Relaxed structures: TiAl

Films of TiAl with (100) faces were cut to different thicknesses. Each has the bulk's composition, and bare surfaces. Indices refer to the conventional cell of the ordered crystal (P4/nmm). On the cubic axes of the simpler crystal in which Al and Ti aren't told apart, (100) is of the type {110}. The in-plane lattice was held at the bulk's, and all atoms relaxed.

The (100) surface of TiAl (P4/nmm), 5.6 Å film, relaxed in r2SCAN (VASP):
8
Lattice="2.8315 0 0 0 8.1452 0 0 0 17.2078" pbc="T T F"
Ti 2.124 4.236 6.408
Al 0.708 6.619 6.793
Al 2.124 0.732 7.434
Ti 0.708 2.907 8.344
Ti 2.124 5.238 8.864
Al 0.708 7.413 9.774
Al 2.124 1.527 10.415
Ti 0.708 3.909 10.8

The (100) surface of TiAl (P4/nmm), 5.6 Å film, relaxed in PBEsol (VASP):
8
Lattice="2.8054 0 0 0 8.1815 0 0 0 17.2078" pbc="T T F"
Ti 2.104 4.239 6.451
Al 0.701 6.65 6.836
Al 2.104 0.777 7.406
Ti 0.701 2.929 8.338
Ti 2.104 5.253 8.87
Al 0.701 7.405 9.802
Al 2.104 1.531 10.372
Ti 0.701 3.943 10.757

The (100) surface of TiAl (P4/nmm), 7.0 Å film, relaxed in r2SCAN (VASP):
10
Lattice="2.8315 0 0 0 8.1452 0 0 0 18.6104" pbc="T T F"
Al 2.124 1.111 6.519
Ti 2.124 4.954 6.7
Al 0.708 7.168 7.773
Ti 0.708 3.015 7.927
Al 2.124 0.968 9.305
Ti 2.124 5.242 9.305
Ti 0.708 3.015 10.683
Al 0.708 7.168 10.838
Ti 2.124 4.954 11.91
Al 2.124 1.111 12.091

The (100) surface of TiAl (P4/nmm), 7.0 Å film, relaxed in PBEsol (VASP):
10
Lattice="2.8054 0 0 0 8.1815 0 0 0 18.6104" pbc="T T F"
Al 2.104 1.15 6.534
Ti 2.104 4.949 6.732
Al 0.701 7.179 7.771
Ti 0.701 3.051 7.957
Al 2.104 0.982 9.305
Ti 2.104 5.239 9.305
Ti 0.701 3.051 10.653
Al 0.701 7.179 10.84
Ti 2.104 4.949 11.878
Al 2.104 1.15 12.076

The (100) surface of TiAl (P4/nmm), 8.4 Å film, relaxed in r2SCAN (VASP):
12
Lattice="2.8315 0 0 0 8.1452 0 0 0 20.0131" pbc="T T F"
Al 2.124 1.765 6.562
Ti 2.124 4.737 6.665
Al 0.708 7.372 7
Ti 0.708 3.267 8.507
Ti 2.124 5.879 8.973
Al 2.124 0.764 9.074
Al 0.708 7.381 10.939
Ti 0.708 2.267 11.04
Ti 2.124 4.878 11.506
Al 2.124 0.773 13.013
Ti 0.708 3.408 13.349
Al 0.708 6.38 13.451

The (100) surface of TiAl (P4/nmm), 8.4 Å film, relaxed in PBEsol (VASP):
12
Lattice="2.8054 0 0 0 8.1815 0 0 0 20.0131" pbc="T T F"
Al 2.104 1.815 6.586
Ti 2.104 4.739 6.717
Al 0.701 7.402 7.018
Ti 0.701 3.306 8.555
Ti 2.104 5.914 8.972
Al 2.104 0.787 9.087
Al 0.701 7.394 10.926
Ti 0.701 2.268 11.041
Ti 2.104 4.875 11.459
Al 2.104 0.78 12.995
Ti 0.701 3.443 13.296
Al 0.701 6.367 13.427

The (100) surface of TiAl (P4/nmm), 9.8 Å film, relaxed in r2SCAN (VASP):
14
Lattice="2.8315 0 0 0 8.1452 0 0 0 21.4157" pbc="T T F"
Al 2.124 1.155 6.506
Ti 2.124 4.922 6.657
Al 0.708 7.136 7.682
Ti 0.708 3.043 8.003
Al 2.124 0.958 9.252
Ti 2.124 5.204 9.31
Ti 0.708 2.958 10.708
Al 0.708 7.205 10.708
Ti 2.124 5.204 12.105
Al 2.124 0.958 12.163
Ti 0.708 3.043 13.412
Al 0.708 7.136 13.733
Ti 2.124 4.922 14.759
Al 2.124 1.155 14.909

The (100) surface of TiAl (P4/nmm), 9.8 Å film, relaxed in PBEsol (VASP):
14
Lattice="2.8054 0 0 0 8.1815 0 0 0 21.4157" pbc="T T F"
Al 2.104 1.174 6.539
Ti 2.104 4.923 6.716
Al 0.701 7.153 7.726
Ti 0.701 3.065 8.031
Al 2.104 0.985 9.278
Ti 2.104 5.202 9.334
Ti 0.701 3.027 10.708
Al 0.701 7.212 10.708
Al 2.104 0.985 12.138
Ti 2.104 5.202 12.082
Ti 0.701 3.065 13.385
Al 0.701 7.153 13.689
Ti 2.104 4.923 14.699
Al 2.104 1.174 14.877
